Relaxed structures: TaNb2AsO10

Hydrostatic pressure was applied to TaNb2AsO10. The atoms and the lattice relaxed at each pressure.

TaNb2AsO10 (Pm), unstable to distortion according to a learned potential, relaxed in PBE (VASP):
{"group": "Pm", "cell": {"a": 5.449, "b": 3.505, "c": 12.031, "beta": 91.88}, "sites": [["As", "1b", 0.8817, 0.5, 0.8501], ["Nb", "1b", 0.3629, 0.5, 0.6525], ["Nb", "1b", 0.6347, 0.5, 0.3614], ["O", "1a", 0.2292, 0, 0.6265], ["O", "1a", 0.2535, 0, 0.1079], ["O", "1a", 0.7678, 0, 0.3894], ["O", "1a", 0.7776, 0, 0.8588], ["O", "1b", 0.1661, 0.5, 0.7938], ["O", "1b", 0.3602, 0.5, 0.2723], ["O", "1b", 0.4839, 0.5, 0.5045], ["O", "1b", 0.6663, 0.5, 0.7254], ["O", "1b", 0.8591, 0.5, 0.2261], ["O", "1b", 0.936, 0.5, 0.9961], ["Ta", "1b", 0.1208, 0.5, 0.1352]]}

TaNb2AsO10 (Pm), unstable to distortion according to a learned potential, relaxed in revTPSS (VASP):
{"group": "Pm", "cell": {"a": 5.398, "b": 3.502, "c": 12.144, "beta": 92.43}, "sites": [["As", "1b", 0.8949, 0.5, 0.8493], ["Nb", "1b", 0.3694, 0.5, 0.6543], ["Nb", "1b", 0.6271, 0.5, 0.3605], ["O", "1a", 0.2244, 0, 0.6294], ["O", "1a", 0.2441, 0, 0.1106], ["O", "1a", 0.7711, 0, 0.3874], ["O", "1a", 0.795, 0, 0.855], ["O", "1b", 0.1869, 0.5, 0.8007], ["O", "1b", 0.3424, 0.5, 0.2745], ["O", "1b", 0.4831, 0.5, 0.5052], ["O", "1b", 0.684, 0.5, 0.7235], ["O", "1b", 0.841, 0.5, 0.2204], ["O", "1b", 0.9286, 0.5, 0.9947], ["Ta", "1b", 0.108, 0.5, 0.1345]]}

TaNb2AsO10 (Pm), unstable to distortion according to a learned potential, relaxed in RPBE (SIESTA):
{"group": "Pm", "cell": {"a": 5.246, "b": 3.478, "c": 12.233, "beta": 90.82}, "sites": [["As", "1b", 0.868, 0.5, 0.8533], ["Nb", "1b", 0.3531, 0.5, 0.6495], ["Nb", "1b", 0.6473, 0.5, 0.3616], ["O", "1a", 0.2008, 0, 0.6283], ["O", "1a", 0.2856, 0, 0.1036], ["O", "1a", 0.7186, 0, 0.8674], ["O", "1a", 0.793, 0, 0.3915], ["O", "1b", 0.1734, 0.5, 0.802], ["O", "1b", 0.3668, 0.5, 0.2731], ["O", "1b", 0.475, 0.5, 0.5024], ["O", "1b", 0.6754, 0.5, 0.7144], ["O", "1b", 0.8688, 0.5, 0.2228], ["O", "1b", 0.9353, 0.5, 0.9993], ["Ta", "1b", 0.1392, 0.5, 0.1308]]}

TaNb2AsO10 (Pm), at 2.5 GPa, relaxed in PBE (VASP):
{"group": "Pm", "cell": {"a": 4.887, "b": 3.426, "c": 12.286, "beta": 91.83}, "sites": [["As", "1b", 0.8872, 0.5, 0.8507], ["Nb", "1b", 0.3608, 0.5, 0.65], ["Nb", "1b", 0.6338, 0.5, 0.3599], ["O", "1a", 0.194, 0, 0.6278], ["O", "1a", 0.2872, 0, 0.118], ["O", "1a", 0.7483, 0, 0.8611], ["O", "1a", 0.801, 0, 0.3816], ["O", "1b", 0.2141, 0.5, 0.8045], ["O", "1b", 0.3003, 0.5, 0.2912], ["O", "1b", 0.4966, 0.5, 0.5059], ["O", "1b", 0.7109, 0.5, 0.7131], ["O", "1b", 0.7944, 0.5, 0.207], ["O", "1b", 0.9529, 0.5, 0.9934], ["Ta", "1b", 0.1186, 0.5, 0.1358]]}

TaNb2AsO10 (Pm), at 2.5 GPa, relaxed in RPBE (SIESTA):
{"group": "Pm", "cell": {"a": 4.876, "b": 3.433, "c": 12.398, "beta": 91.08}, "sites": [["As", "1b", 0.8763, 0.5, 0.8526], ["Nb", "1b", 0.3531, 0.5, 0.6476], ["Nb", "1b", 0.643, 0.5, 0.3594], ["O", "1a", 0.1823, 0, 0.6267], ["O", "1a", 0.3034, 0, 0.1159], ["O", "1a", 0.7109, 0, 0.8679], ["O", "1a", 0.8124, 0, 0.3827], ["O", "1b", 0.2076, 0.5, 0.8051], ["O", "1b", 0.3112, 0.5, 0.2899], ["O", "1b", 0.4942, 0.5, 0.5047], ["O", "1b", 0.7039, 0.5, 0.7102], ["O", "1b", 0.8099, 0.5, 0.2073], ["O", "1b", 0.9588, 0.5, 0.9957], ["Ta", "1b", 0.133, 0.5, 0.1342]]}
